Crystal record: W3ZrS7Te (P3m1)

This crystal was built from W3MoS7Te (P3m1; itself made from WS2 by substitution) by replacing Mo by Zr.

Structure relaxed by r2SCAN+D3(BJ) in the program VASP.

Computing times, on virtual CPUs of a shared Intel Xeon server
Method | k-points | One run
r2SCAN+D3(BJ) (VASP) | 11×11×1 | 2.6 min on 6 CPUs
HSE06+D3(BJ) (VASP) | 10×10×1 | 22 min on 16 CPUs
One run is the wall time to compute the 12-atom cell from scratch, at fixed geometry with those k-points, plus any analysis of its bands, orbitals and charges, which differs between methods. HSE06+D3(BJ) (VASP) takes its exact exchange from every second k-point along each axis.

The formation energy's elemental references include the S8 molecule. The density of states is a broadened average over interpolated bands, and can be 20% or more from the value at the Fermi level itself.

data_W3ZrS7Te
_symmetry_space_group_name_H-M 'P3m1'
_symmetry_Int_Tables_number 156
_cell_length_a 3.302
_cell_length_b 3.302
_cell_length_c 25.135
_cell_angle_alpha 90
_cell_angle_beta 90
_cell_angle_gamma 120
loop_
_atom_site_label
_atom_site_fract_x
_atom_site_fract_y
_atom_site_fract_z
S1 0.3333 0.6667 0.3062
S2 0.6667 0.3333 0.0563
S3 0.6667 0.3333 0.1865
S4 0.3333 0.6667 0.8147
S5 0.6667 0.3333 0.5721
S6 0.3333 0.6667 0.9355
S7 0.6667 0.3333 0.6929
Zr1 0.3333 0.6667 0.1215
Te1 0.3333 0.6667 0.4414
W1 0.6667 0.3333 0.3651
W2 0.3333 0.6667 0.6325
W3 0.6667 0.3333 0.8751

Method | Formation energy (eV/atom) | Volume per atom (Å³) | Density of states within 0.4 eV of E_F (states/eV per atom)
r2SCAN+D3(BJ) | −0.947 | 19.78 | 0.15

It has no band gap in r2SCAN+D3(BJ), and the states at the Fermi level are mainly Zr d and S p. It has none in HSE06+D3(BJ) either. The tight-binding model GFN1-xTB disagrees on the volume per atom, giving 18.28 Å³.